Relaxed structures: Ga8PAs5Sb2

In Ga8PAs5Sb2, one As atom in 10 (site 2 of 3) was replaced by Ge or Bi. All runs used one cell of 32 atoms, in which the atoms and the lattice relaxed.

Ga8PAs5Sb2 (Pmm2), relaxed in r2SCAN (VASP):
{"group": "Pmm2", "cell": {"a": 4.078, "b": 8.158, "c": 11.5}, "sites": [["As", "1c", 0.5, 0, 0.6252], ["As", "2g", 0, 0.2517, 0.3865], ["As", "2g", 0, 0.2519, 0.8635], ["Ga", "1a", 0, 0, 0.5049], ["Ga", "1a", 0, 0, 0.984], ["Ga", "1b", 0, 0.5, 0.5109], ["Ga", "1b", 0, 0.5, 0.986], ["Ga", "2h", 0.5, 0.2508, 0.265], ["Ga", "2h", 0.5, 0.256, 0.742], ["P", "1d", 0.5, 0.5, 0.6249], ["Sb", "1c", 0.5, 0, 0.1249], ["Sb", "1d", 0.5, 0.5, 0.1252]]}

Ga8PAs5Sb2 (Pmm2), relaxed in PBEsol (VASP):
{"group": "Pmm2", "cell": {"a": 4.071, "b": 8.143, "c": 11.461}, "sites": [["As", "1c", 0.5, 0, 0.6254], ["As", "2g", 0, 0.2518, 0.3865], ["As", "2g", 0, 0.2519, 0.8635], ["Ga", "1a", 0, 0, 0.505], ["Ga", "1a", 0, 0, 0.9841], ["Ga", "1b", 0, 0.5, 0.5111], ["Ga", "1b", 0, 0.5, 0.9859], ["Ga", "2h", 0.5, 0.2509, 0.265], ["Ga", "2h", 0.5, 0.2565, 0.7419], ["P", "1d", 0.5, 0.5, 0.6248], ["Sb", "1c", 0.5, 0, 0.1249], ["Sb", "1d", 0.5, 0.5, 0.1251]]}

Ge substituting for As (site 2 of 3) in Ga8PAs5Sb2 (Pmm2), 1 in 10, relaxed in r2SCAN (VASP):
32
Lattice="8.1096 0 0 0 -8.1373 0 -4.0548 0 -11.5862" pbc="T T T"
Ga 0.023 -4.069 -11.414
Ga 4.032 -4.069 -11.414
Ga 0.007 0 -11.372
Ga 4.048 0 -11.372
As -0.001 -6.077 -10.007
As 4.056 -6.077 -10.007
As -0.001 -2.06 -10.007
As 4.056 -2.06 -10.007
Ga -2.027 -6.087 -8.559
Ga 2.027 -6.065 -8.588
Ga -2.027 -2.05 -8.559
Ga 2.027 -2.072 -8.588
P -2.027 -4.069 -7.259
Ge -2.027 0 -7.257
P 2.027 -4.069 -7.244
As 2.027 0 -7.226
Ga -0.007 -4.069 -5.927
Ga 4.062 -4.069 -5.927
Ga -0.038 0 -5.876
Ga 4.093 0 -5.876
As 0.016 -6.091 -4.48
As 4.039 -6.091 -4.48
As 0.016 -2.046 -4.48
As 4.039 -2.046 -4.48
Ga 2.027 -6.078 -3.066
Ga 6.082 -6.095 -3.103
Ga 2.027 -2.059 -3.066
Ga 6.082 -2.043 -3.103
Sb 6.082 -4.069 -1.475
Sb 6.082 0 -1.464
Sb 2.027 -4.069 -1.42
Sb 2.027 0 -1.449

Ge substituting for As (site 2 of 3) in Ga8PAs5Sb2 (Pmm2), 1 in 10, relaxed in PBEsol (VASP):
32
Lattice="8.0925 0 0 0 -8.1226 0 -4.0462 0 -11.5591" pbc="T T T"
Ga 0.027 -4.061 -11.389
Ga 4.019 -4.061 -11.389
Ga 0.007 0 -11.343
Ga 4.039 0 -11.343
As -0.002 -6.065 -9.983
As 4.048 -6.065 -9.983
As -0.002 -2.058 -9.983
As 4.048 -2.058 -9.983
Ga 2.023 -6.052 -8.567
Ga 2.023 -2.071 -8.567
Ga -2.023 -6.076 -8.537
Ga -2.023 -2.047 -8.537
P -2.023 -4.061 -7.245
P 2.023 -4.061 -7.226
Ge -2.023 0 -7.239
As 2.023 0 -7.209
Ga -0.009 -4.061 -5.917
Ga 4.055 -4.061 -5.917
Ga -0.037 0 -5.861
Ga 4.083 0 -5.861
As 0.017 -6.08 -4.471
As 4.029 -6.08 -4.471
As 0.017 -2.042 -4.471
As 4.029 -2.042 -4.471
Ga 2.023 -6.067 -3.055
Ga 6.069 -6.086 -3.099
Ga 2.023 -2.056 -3.055
Ga 6.069 -2.037 -3.099
Sb 6.069 -4.061 -1.478
Sb 6.069 0 -1.461
Sb 2.023 -4.061 -1.413
Sb 2.023 0 -1.443

Bi substituting for As (site 2 of 3) in Ga8PAs5Sb2 (Pmm2), 1 in 10, relaxed in r2SCAN (VASP):
32
Lattice="8.2142 0 0 0 -8.2195 0 -4.1071 0 -11.5674" pbc="T T T"
Ga 0.061 -4.11 -11.44
Ga 4.046 -4.11 -11.44
Ga 0 0 -11.387
Ga 4.107 0 -11.387
As 0.03 -6.126 -10.023
As 4.078 -6.126 -10.023
As 0.03 -2.094 -10.023
As 4.078 -2.094 -10.023
Ga -2.054 -5.986 -8.688
Ga -2.054 -2.234 -8.688
Ga 2.054 -6.107 -8.581
Ga 2.054 -2.112 -8.581
P -2.054 -4.11 -7.229
P 2.054 -4.11 -7.228
Bi -2.054 0 -7.237
As 2.054 0 -7.24
Ga 0.013 -4.11 -5.905
Ga 4.094 -4.11 -5.905
Ga 0.135 0 -5.742
Ga 3.973 0 -5.742
As 0.034 -6.133 -4.435
As 4.073 -6.133 -4.435
As 0.034 -2.087 -4.435
As 4.073 -2.087 -4.435
Ga 6.161 -6.178 -3.087
Ga 6.161 -2.041 -3.087
Ga 2.054 -6.117 -3.002
Ga 2.054 -2.102 -3.002
Sb 6.161 -4.11 -1.525
Sb 2.054 -4.11 -1.37
Sb 2.054 0 -1.439
Sb 6.161 0 -1.448

Bi substituting for As (site 2 of 3) in Ga8PAs5Sb2 (Pmm2), 1 in 10, relaxed in PBEsol (VASP):
32
Lattice="8.1973 0 0 0 -8.2096 0 -4.0986 0 -11.542" pbc="T T T"
Ga 0.067 -4.105 -11.412
Ga 4.032 -4.105 -11.412
Ga -0.003 0 -11.361
Ga 4.102 0 -11.361
As 0.031 -6.12 -10.002
As 4.068 -6.12 -10.002
As 0.031 -2.09 -10.002
As 4.068 -2.09 -10.002
Ga -2.049 -5.976 -8.669
Ga -2.049 -2.234 -8.669
Ga 2.049 -6.098 -8.558
Ga 2.049 -2.111 -8.558
P -2.049 -4.105 -7.213
P 2.049 -4.105 -7.212
Bi -2.049 0 -7.222
As 2.049 0 -7.227
Ga 0.01 -4.105 -5.897
Ga 4.089 -4.105 -5.897
Ga 0.136 0 -5.723
Ga 3.962 0 -5.723
As 0.033 -6.122 -4.427
As 4.065 -6.122 -4.427
As 0.033 -2.087 -4.427
As 4.065 -2.087 -4.427
Ga 6.148 -6.175 -3.082
Ga 6.148 -2.035 -3.082
Ga 2.049 -6.105 -2.995
Ga 2.049 -2.105 -2.995
Sb 6.148 -4.105 -1.53
Sb 2.049 -4.105 -1.361
Sb 2.049 0 -1.442
Sb 6.148 0 -1.442
